Relaxed structures: W2SeTe3

Biaxial strain was applied to W2SeTe3 in the (0001) plane. Positive strain is tensile. The atoms and the rest of the lattice relaxed, so that the only stress is the imposed one.

W2SeTe3 (P3m1), -0.8% biaxial strain in the (0001) plane, relaxed in rev-vdW-DF2 (Quantum ESPRESSO):
{"group": "P3m1", "cell": {"a": 3.458, "c": 13.917}, "sites": [["Se", "1a", 0, 0, 0.3765], ["Te", "1a", 0, 0, 0.1258], ["Te", "1c", "2/3", "1/3", 0.6119], ["Te", "1c", "2/3", "1/3", 0.8795], ["W", "1a", 0, 0, 0.7458], ["W", "1c", "2/3", "1/3", 0.2605]]}

W2SeTe3 (P3m1), -1.6% biaxial strain in the (0001) plane, relaxed in rev-vdW-DF2 (Quantum ESPRESSO):
{"group": "P3m1", "cell": {"a": 3.43, "c": 13.974}, "sites": [["Se", "1a", 0, 0, 0.3767], ["Te", "1a", 0, 0, 0.1255], ["Te", "1c", "2/3", "1/3", 0.6116], ["Te", "1c", "2/3", "1/3", 0.8798], ["W", "1a", 0, 0, 0.7458], ["W", "1c", "2/3", "1/3", 0.2605]]}

W2SeTe3 (P3m1), -2.4% biaxial strain in the (0001) plane, relaxed in rev-vdW-DF2 (Quantum ESPRESSO):
{"group": "P3m1", "cell": {"a": 3.402, "c": 14.038}, "sites": [["Se", "1a", 0, 0, 0.3769], ["Te", "1a", 0, 0, 0.1253], ["Te", "1c", "2/3", "1/3", 0.6114], ["Te", "1c", "2/3", "1/3", 0.8801], ["W", "1a", 0, 0, 0.7459], ["W", "1c", "2/3", "1/3", 0.2605]]}

W2SeTe3 (P3m1), -2.4% biaxial strain in the (0001) plane, other dimensions held, relaxed in rev-vdW-DF2 (Quantum ESPRESSO):
{"group": "P3m1", "cell": {"a": 3.402, "c": 13.865}, "sites": [["Se", "1a", 0, 0, 0.3782], ["Te", "1a", 0, 0, 0.1237], ["Te", "1c", "2/3", "1/3", 0.61], ["Te", "1c", "2/3", "1/3", 0.8817], ["W", "1a", 0, 0, 0.746], ["W", "1c", "2/3", "1/3", 0.2604]]}
